Relaxed structures: AlB3P3As

One point defect at a time was put into AlB3P3As: B vacancy (next to 4 P); As vacancy. The perfect cell has 32 atoms. Its lattice was held, and the atoms relaxed.

AlB3P3As (Pm), relaxed in PBEsol (VASP):
{"group": "Pm", "cell": {"a": 5.662, "b": 3.368, "c": 5.94, "beta": 90.28}, "sites": [["Al", "1b", 0.4886, 0.5, 0.3258], ["As", "1b", 0.6382, 0.5, 0.6924], ["B", "1a", 0.497, 0, 0.8414], ["B", "1a", 0.9945, 0, 0.1592], ["B", "1b", 0.0127, 0.5, 0.6772], ["P", "1a", 0.1374, 0, 0.8376], ["P", "1a", 0.6476, 0, 0.1309], ["P", "1b", 0.084, 0.5, 0.3355]]}

A neutral B vacancy (next to 4 P) in AlB3P3As (Pm), 32-atom cell, relaxed in r2SCAN (our DFT code):
31
Lattice="-5.6638 0 -5.9462 5.6952 0 -5.9764 5.6795 -6.7674 -0.0151" pbc="T T T"
B -0.056 0 -10.978
Al 2.708 -5.061 -9.98
P 0.517 -1.691 -9.969
Al 2.838 -1.513 -10.03
B 5.776 -5.082 -7.951
B 0.096 -1.685 -7.936
As 3.643 -5.087 -7.817
As -2.036 -1.681 -7.802
As 3.649 -1.702 -7.81
P 0.821 0 -7.126
B 2.829 -3.384 -6.908
P 6.462 -3.418 -6.915
P 0.783 -3.349 -6.9
B 2.823 0 -6.949
B -2.815 0 -6.797
P -1.556 0 -5.271
P 3.663 -3.429 -5.172
P -2.016 -3.338 -5.157
P 3.64 0 -5.197
B -0.047 -3.373 -4.99
B 5.633 -3.394 -5.005
Al 2.822 -5.255 -4.069
P 0.502 -5.077 -4.008
Al 2.692 -1.706 -4.019
P 6.115 -5.005 -3.865
P 0.436 -1.763 -3.85
B 5.758 -5.026 -1.882
B 0.078 -1.741 -1.867
As 3.634 -5.065 -1.849
B 2.813 -3.383 -0.946
P 0.775 0 -0.939

A neutral B vacancy (next to 4 P) in AlB3P3As (Pm), 32-atom cell, relaxed in PBEsol (VASP):
31
Lattice="-5.6471 0 -5.9255 5.6764 0 -5.9536 5.6617 -6.7363 -0.014" pbc="T T T"
B -0.069 0 -10.937
Al 2.813 -1.436 -10.022
Al 2.689 -5.03 -9.94
P 0.493 -1.686 -9.934
B 5.758 -5.054 -7.926
B 0.096 -1.682 -7.912
As 3.629 -5.074 -7.763
As 3.634 -1.694 -7.787
As -2.033 -1.663 -7.749
P 0.811 0 -7.096
B 2.806 -3.368 -6.883
P 6.438 -3.402 -6.895
P 0.776 -3.335 -6.881
B 2.801 0 -6.932
B -2.793 0 -6.72
P 3.648 -3.442 -5.15
P -1.361 0 -5.225
P 3.623 0 -5.186
P -2.014 -3.295 -5.136
B -0.048 -3.356 -4.978
B 5.614 -3.381 -4.992
Al 2.798 -5.3 -4.082
P 0.478 -5.05 -3.995
Al 2.675 -1.706 -4
P 6.07 -5.003 -3.866
P 0.408 -1.734 -3.852
B 5.741 -5.012 -1.874
B 0.079 -1.724 -1.86
As 3.62 -5.042 -1.847
B 2.791 -3.369 -0.943
P 0.778 0 -0.923

A neutral As vacancy in AlB3P3As (Pm), 32-atom cell, spin-polarized, relaxed in r2SCAN (our DFT code):
31
Lattice="-5.6638 0 -5.9462 5.6952 0 -5.9764 5.6795 -6.7674 -0.0151" pbc="T T T"
B 5.69 -6.741 -11.04
Al 2.823 -1.811 -10.076
Al 2.822 -5.076 -9.995
P 0.51 -1.695 -9.972
B 5.712 -5.076 -7.932
B 0.074 -1.692 -7.926
As 3.622 -5.076 -7.77
As 3.624 -1.769 -7.829
As -2.056 -1.615 -7.814
B 2.763 -0.014 -7.104
P 0.804 -3.402 -6.963
P 6.43 -3.383 -6.984
P 0.75 0 -6.969
B 2.843 -6.721 -6.777
B 2.843 -3.43 -6.777
P 9.374 -6.653 -5.442
P -1.985 -3.498 -5.411
B -0.005 -3.41 -5.063
B 5.619 -6.759 -5.027
P 3.635 -6.647 -4.987
P 3.635 -3.504 -4.987
B 5.619 -3.392 -5.027
Al 2.807 -1.572 -4.115
P 6.193 -5.076 -4.009
P 0.494 -1.689 -4.011
P 0.596 -5.076 -3.95
Al 2.947 -5.076 -3.115
B 5.955 -5.076 -2.019
B 0.058 -1.692 -1.965
B 2.747 -3.37 -1.143
P 6.468 -6.749 -1.017

A neutral As vacancy in AlB3P3As (Pm), 32-atom cell, spin-polarized, relaxed in PBEsol (VASP):
31
Lattice="-5.6471 0 -5.9255 5.6764 0 -5.9536 5.6617 -6.7363 -0.014" pbc="T T T"
B 5.672 -6.705 -11
Al 2.804 -5.052 -9.953
Al 2.81 -1.804 -10.047
P 0.489 -1.684 -9.94
B 5.7 -5.052 -7.906
B 0.077 -1.68 -7.901
As 3.611 -1.77 -7.79
As -2.05 -1.598 -7.776
As 3.613 -5.052 -7.731
B 8.42 -6.724 -7.132
P 6.411 -6.733 -6.964
P 6.411 -3.372 -6.964
P 0.796 -3.383 -6.942
B 2.824 -6.689 -6.738
B 2.824 -3.415 -6.738
P 9.351 -6.616 -5.45
P -1.973 -3.489 -5.422
B 5.6 -6.728 -5.022
P 3.621 -6.577 -4.959
P 3.621 -3.528 -4.959
B -0.004 -3.4 -5.046
B 5.6 -3.376 -5.022
Al 2.795 -1.564 -4.108
P 6.151 -5.052 -3.998
P 0.475 -1.684 -4
P 0.608 -5.052 -3.935
Al 2.971 -5.052 -2.939
B 5.932 -5.052 -2.019
B 0.062 -1.688 -1.962
B 2.744 -3.381 -1.179
P 6.443 -6.721 -1.017
